Relaxed structures: Sn6GeSi3

In Sn6GeSi3, every Ge atom was replaced by C or Pb. Each began in the structure of Sn6GeSi3, and the atoms and the lattice relaxed within its symmetry.

Sn6GeSi3 (R3m), relaxed in PBEsol (our DFT code):
{"group": "R3m", "cell": {"a": 4.315, "c": 53.471}, "sites": [["Ge", "3a", 0, 0, 0.3426], ["Si", "3a", 0, 0, 0.2976], ["Si", "3a", 0, 0, 0.5554], ["Si", "3a", 0, 0, 0.9532], ["Sn", "3a", 0, 0, 0.1], ["Sn", "3a", 0, 0, 0.1522], ["Sn", "3a", 0, 0, 0.5071], ["Sn", "3a", 0, 0, 0.6924], ["Sn", "3a", 0, 0, 0.7451], ["Sn", "3a", 0, 0, 0.9044]]}

Sn6GeSi3 (R3m), relaxed in HSE12 (our DFT code):
{"group": "R3m", "cell": {"a": 4.324, "c": 53.349}, "sites": [["Ge", "3a", 0, 0, 0.3432], ["Si", "3a", 0, 0, 0.2981], ["Si", "3a", 0, 0, 0.5548], ["Si", "3a", 0, 0, 0.9527], ["Sn", "3a", 0, 0, 0.0999], ["Sn", "3a", 0, 0, 0.1523], ["Sn", "3a", 0, 0, 0.5064], ["Sn", "3a", 0, 0, 0.6931], ["Sn", "3a", 0, 0, 0.7458], ["Sn", "3a", 0, 0, 0.9038]]}

Sn6GeSi3 (R3m), relaxed in HSE06 (our DFT code):
{"group": "R3m", "cell": {"a": 4.334, "c": 53.477}, "sites": [["Ge", "3a", 0, 0, 0.6568], ["Si", "3a", 0, 0, 0.0473], ["Si", "3a", 0, 0, 0.4451], ["Si", "3a", 0, 0, 0.7019], ["Sn", "3a", 0, 0, 0.0962], ["Sn", "3a", 0, 0, 0.2543], ["Sn", "3a", 0, 0, 0.307], ["Sn", "3a", 0, 0, 0.4936], ["Sn", "3a", 0, 0, 0.8477], ["Sn", "3a", 0, 0, 0.9001]]}

Sn6GeSi3 (R3m), relaxed in LDA (SIESTA):
{"group": "R3m", "cell": {"a": 4.3, "c": 53.193}, "sites": [["Ge", "3a", 0, 0, 0.6573], ["Si", "3a", 0, 0, 0.0468], ["Si", "3a", 0, 0, 0.4446], ["Si", "3a", 0, 0, 0.7025], ["Sn", "3a", 0, 0, 0.0957], ["Sn", "3a", 0, 0, 0.2548], ["Sn", "3a", 0, 0, 0.3075], ["Sn", "3a", 0, 0, 0.493], ["Sn", "3a", 0, 0, 0.8478], ["Sn", "3a", 0, 0, 0.9]]}

Sn6CSi3 (R3m), unstable to distortion according to a learned potential, relaxed in r2SCAN (our DFT code) (doubtful: this method may have relaxed the cell to another structure than the given one):
{"group": "R3m", "cell": {"a": 3.889, "c": 61.179}, "sites": [["C", "3a", 0, 0, 0.6653], ["Si", "3a", 0, 0, 0.0427], ["Si", "3a", 0, 0, 0.4363], ["Si", "3a", 0, 0, 0.6963], ["Sn", "3a", 0, 0, 0.085], ["Sn", "3a", 0, 0, 0.2739], ["Sn", "3a", 0, 0, 0.3206], ["Sn", "3a", 0, 0, 0.4781], ["Sn", "3a", 0, 0, 0.8419], ["Sn", "3a", 0, 0, 0.91]]}

Sn6CSi3 (R3m), unstable to distortion according to a learned potential, relaxed in HSE06 (our DFT code) (doubtful: this method may have relaxed the cell to another structure than the given one):
{"group": "R3m", "cell": {"a": 3.865, "c": 61.256}, "sites": [["C", "3a", 0, 0, 0.6652], ["Si", "3a", 0, 0, 0.0427], ["Si", "3a", 0, 0, 0.436], ["Si", "3a", 0, 0, 0.6962], ["Sn", "3a", 0, 0, 0.0849], ["Sn", "3a", 0, 0, 0.2742], ["Sn", "3a", 0, 0, 0.3209], ["Sn", "3a", 0, 0, 0.4778], ["Sn", "3a", 0, 0, 0.8423], ["Sn", "3a", 0, 0, 0.9097]]}

Sn6CSi3 (R3m), unstable to distortion according to a learned potential, relaxed in LDA (SIESTA):
{"group": "R3m", "cell": {"a": 3.745, "c": 60.455}, "sites": [["C", "3a", 0, 0, 0.3364], ["Si", "3a", 0, 0, 0.3051], ["Si", "3a", 0, 0, 0.5614], ["Si", "3a", 0, 0, 0.958], ["Sn", "3a", 0, 0, 0.0964], ["Sn", "3a", 0, 0, 0.1482], ["Sn", "3a", 0, 0, 0.5182], ["Sn", "3a", 0, 0, 0.6816], ["Sn", "3a", 0, 0, 0.7292], ["Sn", "3a", 0, 0, 0.9156]]}

Sn6PbSi3 (R3m), unstable to distortion according to a learned potential, relaxed in r2SCAN (our DFT code):
{"group": "R3m", "cell": {"a": 4.424, "c": 54.844}, "sites": [["Pb", "3a", 0, 0, 0.3422], ["Si", "3a", 0, 0, 0.2932], ["Si", "3a", 0, 0, 0.5539], ["Si", "3a", 0, 0, 0.9497], ["Sn", "3a", 0, 0, 0.1022], ["Sn", "3a", 0, 0, 0.1536], ["Sn", "3a", 0, 0, 0.5064], ["Sn", "3a", 0, 0, 0.6978], ["Sn", "3a", 0, 0, 0.7491], ["Sn", "3a", 0, 0, 0.9019]]}

Sn6PbSi3 (R3m), unstable to distortion according to a learned potential, relaxed in HSE12 (our DFT code):
{"group": "R3m", "cell": {"a": 4.406, "c": 54.531}, "sites": [["Pb", "3a", 0, 0, 0.343], ["Si", "3a", 0, 0, 0.2942], ["Si", "3a", 0, 0, 0.5536], ["Si", "3a", 0, 0, 0.9495], ["Sn", "3a", 0, 0, 0.1019], ["Sn", "3a", 0, 0, 0.1534], ["Sn", "3a", 0, 0, 0.506], ["Sn", "3a", 0, 0, 0.6977], ["Sn", "3a", 0, 0, 0.7491], ["Sn", "3a", 0, 0, 0.9016]]}

Sn6PbSi3 (R3m), unstable to distortion according to a learned potential, relaxed in HSE06 (our DFT code):
{"group": "R3m", "cell": {"a": 4.418, "c": 54.673}, "sites": [["Pb", "3a", 0, 0, 0.6573], ["Si", "3a", 0, 0, 0.0504], ["Si", "3a", 0, 0, 0.4463], ["Si", "3a", 0, 0, 0.7061], ["Sn", "3a", 0, 0, 0.0983], ["Sn", "3a", 0, 0, 0.2509], ["Sn", "3a", 0, 0, 0.3023], ["Sn", "3a", 0, 0, 0.4938], ["Sn", "3a", 0, 0, 0.8466], ["Sn", "3a", 0, 0, 0.898]]}

Sn6PbSi3 (R3m), unstable to distortion according to a learned potential, relaxed in LDA (SIESTA):
{"group": "R3m", "cell": {"a": 4.378, "c": 54.503}, "sites": [["Pb", "3a", 0, 0, 0.3417], ["Si", "3a", 0, 0, 0.2927], ["Si", "3a", 0, 0, 0.5541], ["Si", "3a", 0, 0, 0.9499], ["Sn", "3a", 0, 0, 0.1023], ["Sn", "3a", 0, 0, 0.1536], ["Sn", "3a", 0, 0, 0.5067], ["Sn", "3a", 0, 0, 0.6979], ["Sn", "3a", 0, 0, 0.749], ["Sn", "3a", 0, 0, 0.902]]}

Sn6PbSi3 (R3m), held on the lattice of Sn6GeSi3, relaxed in PBEsol (our DFT code):
{"group": "R3m", "cell": {"a": 4.315, "c": 53.471}, "sites": [["Pb", "3a", 0, 0, 0.6591], ["Si", "3a", 0, 0, 0.0495], ["Si", "3a", 0, 0, 0.4452], ["Si", "3a", 0, 0, 0.7082], ["Sn", "3a", 0, 0, 0.0976], ["Sn", "3a", 0, 0, 0.2513], ["Sn", "3a", 0, 0, 0.3025], ["Sn", "3a", 0, 0, 0.4927], ["Sn", "3a", 0, 0, 0.8463], ["Sn", "3a", 0, 0, 0.8976]]}

Sn6PbSi3 (R3m), held on the lattice of Sn6GeSi3, relaxed in r2SCAN (our DFT code):
{"group": "R3m", "cell": {"a": 4.339, "c": 53.569}, "sites": [["Pb", "3a", 0, 0, 0.3417], ["Si", "3a", 0, 0, 0.2927], ["Si", "3a", 0, 0, 0.5543], ["Si", "3a", 0, 0, 0.9502], ["Sn", "3a", 0, 0, 0.1022], ["Sn", "3a", 0, 0, 0.1536], ["Sn", "3a", 0, 0, 0.5067], ["Sn", "3a", 0, 0, 0.6976], ["Sn", "3a", 0, 0, 0.7489], ["Sn", "3a", 0, 0, 0.9021]]}

Sn6PbSi3 (R3m), held on the lattice of Sn6GeSi3, relaxed in HSE06 (our DFT code):
{"group": "R3m", "cell": {"a": 4.334, "c": 53.489}, "sites": [["Pb", "3a", 0, 0, 0.6577], ["Si", "3a", 0, 0, 0.0501], ["Si", "3a", 0, 0, 0.446], ["Si", "3a", 0, 0, 0.7065], ["Sn", "3a", 0, 0, 0.0982], ["Sn", "3a", 0, 0, 0.2511], ["Sn", "3a", 0, 0, 0.3024], ["Sn", "3a", 0, 0, 0.4936], ["Sn", "3a", 0, 0, 0.8466], ["Sn", "3a", 0, 0, 0.898]]}

Sn6PbSi3 (R3m), held on the lattice of Sn6GeSi3, relaxed in LDA (SIESTA):
{"group": "R3m", "cell": {"a": 4.3, "c": 53.194}, "sites": [["Pb", "3a", 0, 0, 0.6589], ["Si", "3a", 0, 0, 0.0495], ["Si", "3a", 0, 0, 0.4452], ["Si", "3a", 0, 0, 0.7081], ["Sn", "3a", 0, 0, 0.0977], ["Sn", "3a", 0, 0, 0.2512], ["Sn", "3a", 0, 0, 0.3024], ["Sn", "3a", 0, 0, 0.4929], ["Sn", "3a", 0, 0, 0.8463], ["Sn", "3a", 0, 0, 0.8976]]}
